Computed properties of Li2CdSiS2Se2 (Cc)

This crystal was derived from Cu2CdSiS2Se2 (Fmm2) by replacing Cu by Li, then rearranging the S and Se atoms into a pattern of space group Cc.

How was it computed?
r2SCAN: meta-GGA DFT (VASP), gave the structure
HSE06: hybrid DFT (VASP), at the r2SCAN geometry

Computing times, on virtual CPUs of a shared Intel Xeon server
Method | k-points | One run
r2SCAN (VASP) | 4×4×4 | not given
MS2 (GPAW) | 4×4×4 | 8.4 min on 8 CPUs
HSE06 (VASP) | 2×2×2 | not given
One run is the wall time to compute the 16-atom cell from scratch, at fixed geometry with those k-points, plus any analysis of its bands, orbitals and charges, which differs between methods.

The formation energy's elemental references include the S8 molecule. Optical values are for the mean permittivity over polarisations, from direct transitions, broadened by 0.1 eV or more, and lack excitons, local fields and phonons. They have a k-mesh of their own (6×6×6), which can leave them a few per cent off. For HSE06 they come from the transitions of r2SCAN, all moved by the difference between the direct gaps, which can jump by a few tenths of an eV where that gap changes its k-point or its bands. The onset of absorption is not the band gap. In tests on known crystals, it was typically 23% too low in PBEsol and 8% too low in r2SCAN, but 9% too high with the hybrid HSE06.

Where are the atoms?
The crystal is monoclinic (Cc). Its primitive cell in POSCAR format:
Li2CdSiS2Se2
1.0
-0.0359 3.9697 -5.6157
0.0359 3.9697 5.6157
7.9395 0 0.0495
Si S Se Li Cd
2 4 4 4 2
Direct
0.2425 0.7653 0.4937
0.7347 0.2575 0.9937
0.1207 0.8774 0.2801
0.6226 0.3793 0.7801
0.5719 0.861 0.5003
0.639 0.9281 0.0003
0.1085 0.8852 0.7159
0.6148 0.3915 0.2159
0.085 0.3547 0.0004
0.1453 0.415 0.5004
0.7452 0.7817 0.2535
0.2562 0.2642 0.7535
0.2358 0.2438 0.2535
0.7183 0.7548 0.7535
0.7351 0.2586 0.5025
0.2414 0.7649 0.0025

What is known of its stability?
At 0 K, the machine-learned potential SevenNet-l3i5 finds no imaginary vibration in a supercell of 64 atoms.

What does the calculation predict?
Property | r2SCAN | HSE06
Band gap (eV) | 2.48 | 3.07
Formation energy (eV/atom) | −1.054 | n/a
Volume per atom (Å³) | 22.12 | n/a
Onset of strong absorption (10 per μm), in eV | 3.58 | 4.11

In r2SCAN the gap is direct in this ordered cell; the valence edge is mainly Se p. The hybrid DD-RSH-CAM in the program VASP has no result, as it needs a permittivity, and no sound one was reached.